Computed properties of Ba2BiNbO6 (C2/m)

The starting structure is a calculated one from the Alexandria database (agm002175035).

The geometry is from HSE06 (our DFT code, 420 eV cutoff) under symmetry constraints. Values from r2SCAN (our DFT code), the machine-learned potential MACE-MPA-0 and r2SCAN+rVV10 (our DFT code) follow a separate relaxation.

Computing times, on virtual CPUs of a shared AMD EPYC server
Method | k-points | One run
HSE06 (our DFT code) | 5×5×5 | 1.7 min on 2 CPUs
HSE06 (VASP) | 3×3×3 | not given
r2SCAN (our DFT code) | 5×5×5 | 60 s on 1 CPU
r2SCAN+rVV10 (our DFT code) | 5×5×5 | 42 s on 1 CPU
TASK (GPAW) | 5×5×5 | not given
DD-RSH-CAM (our DFT code) | 3×3×3 | 72 s on 1 CPU
MACE-MPA-0 | n/a | under 1 s on 1 CPU
One run is the wall time to compute the 10-atom cell from scratch, at fixed geometry with those k-points, plus any analysis of its bands, orbitals and charges, which differs between methods. One run of DD-RSH-CAM (our DFT code) leaves out the run for its permittivity. Semilocal runs correct the energies, forces and stresses of HSE06 (VASP) for a coarse k-mesh, and a single run's time leaves them out.

Spin-orbit coupling is left out of the properties listed below, though the crystal holds Bi.

Monoclinic, C2/m (No. 12), with a = 10.428 Å, b = 6.032 Å, c = 6.087 Å, β = 125.2°
O 4i (0.2715, 0, 0.207), 8j (0.0354, 0.268, 0.308)
Nb 2d (0, 1/2, 1/2)
Ba 4i (0.2488, 0, 0.743)
Bi 2a (0, 0, 0)

Ba has 5 O at 2.69 to 2.82 Å; Nb has 6 O at 1.99 Å; Bi has 6 O at 2.34 Å.

At 0 K, PBEsol in our DFT code finds no imaginary vibration at the zone centre, though MACE-MPA-0 finds a vibration that is very soft or unstable.

Property | Method and value
Band gap (eV) | HSE06 gives 3.11, r2SCAN gives 2.38, r2SCAN+rVV10 gives 2.32
Formation energy (eV/atom) | HSE06 gives −2.502, r2SCAN gives −2.696, MACE-MPA-0 gives −2.585, r2SCAN+rVV10 gives −2.764
Volume per atom (Å³) | HSE06 gives 15.64, r2SCAN gives 15.77, MACE-MPA-0 gives 16.42, r2SCAN+rVV10 gives 15.61
Bulk modulus (GPa) | MACE-MPA-0 gives 126
Harmonic-mean electron mass (m_e) | r2SCAN gives 0.534, r2SCAN+rVV10 gives 0.528
Shear modulus (GPa) | MACE-MPA-0 gives 29
Debye temperature from elasticity (K) | MACE-MPA-0 gives 276
Highest TO phonon at Γ (cm⁻¹) | MACE-MPA-0 gives 704

In HSE06 the gap is indirect.